Relaxed structures: MnFe2Ni9

In MnFe2Ni9, one Ni atom in 18 (site 2 of 4) was replaced by Cu or Pt. All runs used one cell of 24 atoms, in which the atoms and the lattice relaxed.

MnFe2Ni9 (P2/m), spin-polarized, relaxed in PBE:
{"group": "P2/m", "cell": {"a": 5.024, "b": 3.554, "c": 7.94, "beta": 108.37}, "sites": [["Fe", "2m", 0.166, 0, 0.3321], ["Mn", "1d", 0.5, 0, 0], ["Ni", "1a", 0, 0, 0], ["Ni", "1f", 0, 0.5, 0.5], ["Ni", "1h", 0.5, 0.5, 0.5], ["Ni", "2m", 0.3318, 0, 0.6635], ["Ni", "2n", 0.163, 0.5, 0.8309], ["Ni", "2n", 0.3321, 0.5, 0.1691]]}

Cu substituting for Ni (site 2 of 4) in MnFe2Ni9 (P2/m), 1 in 18, spin-polarized, relaxed in PBE:
24
Lattice="5.0265 0.0135 3.5662 -5.0265 -0.0135 3.5662 2.493 -7.5334 0" pbc="T T T"
Ni 1.263 -6.261 1.783
Ni 3.745 -6.244 1.783
Ni -1.266 -3.772 1.783
Ni 1.238 -3.772 1.783
Ni 3.749 -3.757 1.783
Ni -1.246 -1.283 1.783
Cu 1.254 -1.261 1.783
Mn -0.008 -7.531 3.549
Fe 5.003 -2.503 3.546
Ni 2.494 -7.532 3.573
Mn 5.018 -7.517 3.583
Fe -2.528 -5.044 3.562
Ni -0.015 -5.002 3.566
Fe 2.498 -5.031 3.57
Ni 5.012 -4.989 3.567
Ni -2.521 -2.549 3.557
Fe -0.023 -2.516 3.586
Ni 2.505 -2.535 3.576
Ni 1.249 -6.265 5.349
Ni 3.742 -6.253 5.349
Ni 1.241 -3.77 5.349
Ni -1.24 -1.277 5.349
Ni 1.243 -1.272 5.349
Ni 2.494 -7.532 7.126

Pt substituting for Ni (site 2 of 4) in MnFe2Ni9 (P2/m), 1 in 18, spin-polarized, relaxed in PBE:
24
Lattice="5.0611 -0.0026 3.5781 -5.0611 0.0026 3.5781 2.5345 -7.5938 0" pbc="T T T"
Ni 1.289 -6.3 1.789
Ni 3.787 -6.273 1.789
Ni -1.259 -3.806 1.789
Ni 1.272 -3.84 1.789
Ni 3.793 -3.806 1.789
Ni -1.287 -1.289 1.789
Pt 1.259 -1.278 1.789
Mn 0.026 -7.562 3.536
Fe 5.034 -2.555 3.537
Ni 2.523 -7.568 3.608
Mn 5.088 -7.565 3.62
Fe -2.528 -5.071 3.571
Fe 2.533 -5.073 3.585
Ni 0.002 -5.036 3.579
Ni 5.063 -5.039 3.577
Ni -2.514 -2.579 3.551
Fe -0.027 -2.552 3.62
Ni 2.547 -2.581 3.605
Ni 1.28 -6.297 5.367
Ni 3.786 -6.3 5.367
Ni 1.265 -3.804 5.367
Ni -1.224 -1.28 5.367
Ni 1.252 -1.29 5.367
Ni 2.523 -7.568 7.127
